Relaxed structures: BaSrCoVO6

In BaSrCoVO6, every Co atom was replaced by Mn, Ni or In. Each began in the structure of BaSrCoVO6, and the atoms and the lattice relaxed within its symmetry.

BaSrCoVO6 (F-43m), unstable to distortion according to a learned potential, relaxed in AM05 (VASP):
{"group": "F-43m", "cell": {"a": 7.643}, "sites": [["Ba", "4d", 0.25, 0.25, 0.75], ["Co", "4a", 0, 0, 0], ["O", "24f", 0, 0, 0.2518], ["Sr", "4c", 0.25, 0.25, 0.25], ["V", "4b", 0, 0, 0.5]]}

BaSrCoVO6 (F-43m), unstable to distortion according to a learned potential, relaxed in r2SCAN (GPAW):
{"group": "F-43m", "cell": {"a": 7.709}, "sites": [["Ba", "4d", 0.25, 0.25, 0.75], ["Co", "4a", 0, 0, 0], ["O", "24f", 0, 0, 0.2531], ["Sr", "4c", 0.25, 0.25, 0.25], ["V", "4b", 0, 0, 0.5]]}

BaSrCoVO6 (F-43m), unstable to distortion according to a learned potential, relaxed in TM (VASP):
{"group": "F-43m", "cell": {"a": 7.699}, "sites": [["Ba", "4d", 0.25, 0.25, 0.75], ["Co", "4a", 0, 0, 0], ["O", "24f", 0, 0, 0.2523], ["Sr", "4c", 0.25, 0.25, 0.25], ["V", "4b", 0, 0, 0.5]]}

BaSrMnVO6 (F-43m), spin-polarized, unstable to distortion according to a learned potential, relaxed in AM05 (VASP):
{"group": "F-43m", "cell": {"a": 7.684}, "sites": [["Ba", "4d", 0.25, 0.25, 0.75], ["Mn", "4a", 0, 0, 0], ["O", "24f", 0, 0, 0.2507], ["Sr", "4c", 0.25, 0.25, 0.25], ["V", "4b", 0, 0, 0.5]]}

BaSrMnVO6 (F-43m), spin-polarized, unstable to distortion according to a learned potential, relaxed in TM (VASP) (doubtful):
{"group": "F-43m", "cell": {"a": 7.742}, "sites": [["Ba", "4d", 0.25, 0.25, 0.75], ["Mn", "4a", 0, 0, 0], ["O", "24f", 0, 0, 0.25], ["Sr", "4c", 0.25, 0.25, 0.25], ["V", "4b", 0, 0, 0.5]]}

BaSrNiVO6 (F-43m), spin-polarized, relaxed in AM05 (VASP):
{"group": "F-43m", "cell": {"a": 7.704}, "sites": [["Ba", "4d", 0.25, 0.25, 0.75], ["Ni", "4a", 0, 0, 0], ["O", "24f", 0, 0, 0.255], ["Sr", "4c", 0.25, 0.25, 0.25], ["V", "4b", 0, 0, 0.5]]}

BaSrNiVO6 (F-43m), spin-polarized, relaxed in r2SCAN (GPAW):
{"group": "F-43m", "cell": {"a": 7.774}, "sites": [["Ba", "4d", 0.25, 0.25, 0.75], ["Ni", "4a", 0, 0, 0], ["O", "24f", 0, 0, 0.2562], ["Sr", "4c", 0.25, 0.25, 0.25], ["V", "4b", 0, 0, 0.5]]}

BaSrNiVO6 (F-43m), spin-polarized, relaxed in TM (VASP):
{"group": "F-43m", "cell": {"a": 7.761}, "sites": [["Ba", "4d", 0.25, 0.25, 0.75], ["Ni", "4a", 0, 0, 0], ["O", "24f", 0, 0, 0.2553], ["Sr", "4c", 0.25, 0.25, 0.25], ["V", "4b", 0, 0, 0.5]]}

BaSrInVO6 (F-43m), relaxed in AM05 (VASP):
{"group": "F-43m", "cell": {"a": 8.029}, "sites": [["Ba", "4d", 0.25, 0.25, 0.75], ["In", "4a", 0, 0, 0], ["O", "24f", 0, 0, 0.2662], ["Sr", "4c", 0.25, 0.25, 0.25], ["V", "4b", 0, 0, 0.5]]}

BaSrInVO6 (F-43m), relaxed in r2SCAN (GPAW):
{"group": "F-43m", "cell": {"a": 8.057}, "sites": [["Ba", "4d", 0.25, 0.25, 0.75], ["In", "4a", 0, 0, 0], ["O", "24f", 0, 0, 0.2658], ["Sr", "4c", 0.25, 0.25, 0.25], ["V", "4b", 0, 0, 0.5]]}

BaSrInVO6 (F-43m), relaxed in TM (VASP):
{"group": "F-43m", "cell": {"a": 8.065}, "sites": [["Ba", "4d", 0.25, 0.25, 0.75], ["In", "4a", 0, 0, 0], ["O", "24f", 0, 0, 0.2657], ["Sr", "4c", 0.25, 0.25, 0.25], ["V", "4b", 0, 0, 0.5]]}

BaSrInVO6 (F-43m), held on the lattice of BaSrCoVO6, relaxed in PBEsol (Quantum ESPRESSO):
{"group": "F-43m", "cell": {"a": 7.641}, "sites": [["Ba", "4d", 0.25, 0.25, 0.75], ["In", "4a", 0, 0, 0], ["O", "24f", 0, 0, 0.2639], ["Sr", "4c", 0.25, 0.25, 0.25], ["V", "4b", 0, 0, 0.5]]}

BaSrInVO6 (F-43m), held on the lattice of BaSrCoVO6, relaxed in AM05 (VASP):
{"group": "F-43m", "cell": {"a": 7.643}, "sites": [["Ba", "4d", 0.25, 0.25, 0.75], ["In", "4a", 0, 0, 0], ["O", "24f", 0, 0, 0.2642], ["Sr", "4c", 0.25, 0.25, 0.25], ["V", "4b", 0, 0, 0.5]]}

BaSrInVO6 (F-43m), held on the lattice of BaSrCoVO6, relaxed in r2SCAN (GPAW):
{"group": "F-43m", "cell": {"a": 7.709}, "sites": [["Ba", "4d", 0.25, 0.25, 0.75], ["In", "4a", 0, 0, 0], ["O", "24f", 0, 0, 0.264], ["Sr", "4c", 0.25, 0.25, 0.25], ["V", "4b", 0, 0, 0.5]]}

BaSrInVO6 (F-43m), held on the lattice of BaSrCoVO6, relaxed in TM (VASP):
{"group": "F-43m", "cell": {"a": 7.699}, "sites": [["Ba", "4d", 0.25, 0.25, 0.75], ["In", "4a", 0, 0, 0], ["O", "24f", 0, 0, 0.264], ["Sr", "4c", 0.25, 0.25, 0.25], ["V", "4b", 0, 0, 0.5]]}
